Crystal record: Na2OsCl3Br3 (Fmm2)

This crystal was modelled from K2OsCl3Br3 (Fmm2; itself made from K2OsCl6 by substitution) by replacing K by Na.

We optimised the atoms and lattice with plane-wave PBEsol in GPAW, keeping the symmetry. We then ran r2SCAN (VASP) on the result. For comparison we relaxed it with the machine-learned potential MACE-MPA-0.

Computing times, on virtual CPUs of a shared server
Method | k-points | One run
PBEsol (GPAW) | 5×5×5 | 2.6 min on 4 CPUs
r2SCAN (VASP) | 5×5×5 | not given
MACE-MPA-0 | n/a | under 1 s on 1 CPU
One run is the wall time to compute the 9-atom cell from scratch, at fixed geometry with those k-points, plus any analysis of its bands, orbitals and charges, which differs between methods.

A machine-learned potential finds that this structure, once disturbed, distorts and gains at least 20 meV per atom. The density of states is a broadened average over interpolated bands, and can be 20% or more from the value at the Fermi level itself. PBEsol often misses the gap of magnetic compounds like this one. The formation energy's elemental references include the Br2 molecule. Bulk Na2OsCl3Br3 was computed with parallel spins. At its relaxed geometry under PBEsol, one antiparallel start ends about 25 meV per magnetic atom higher, and no other order was tried.

data_Na2OsCl3Br3
_symmetry_space_group_name_H-M 'Fmm2'
_symmetry_Int_Tables_number 42
_cell_length_a 9.762
_cell_length_b 9.777
_cell_length_c 10.312
_cell_angle_alpha 90
_cell_angle_beta 90
_cell_angle_gamma 90
loop_
_atom_site_label
_atom_site_fract_x
_atom_site_fract_y
_atom_site_fract_z
Cl1 0 0 0.7541
Cl2 0.2624 0 0.475
Na1 0.25 0.25 0.3164
Br1 0 0.2471 0.4828
Br2 0 0 0.2181
Os1 0 0 0.9794

Property | Method and value
Formation energy (eV/atom) | PBEsol gives −0.951, MACE-MPA-0 gives −1.011
Spin moment per atom (μB) | PBEsol gives 0.22, r2SCAN gives 0.22
Volume per atom (Å³) | PBEsol gives 27.34, MACE-MPA-0 gives 31.14
Density of states at E_F (states/eV per atom) | PBEsol gives 0.51, r2SCAN gives 0.38

It has no band gap in PBEsol, and the states at the Fermi level are mainly Os d.

At 0 K, MACE-MPA-0 finds it unstable, with imaginary vibration at the zone centre (down to 47i cm⁻¹).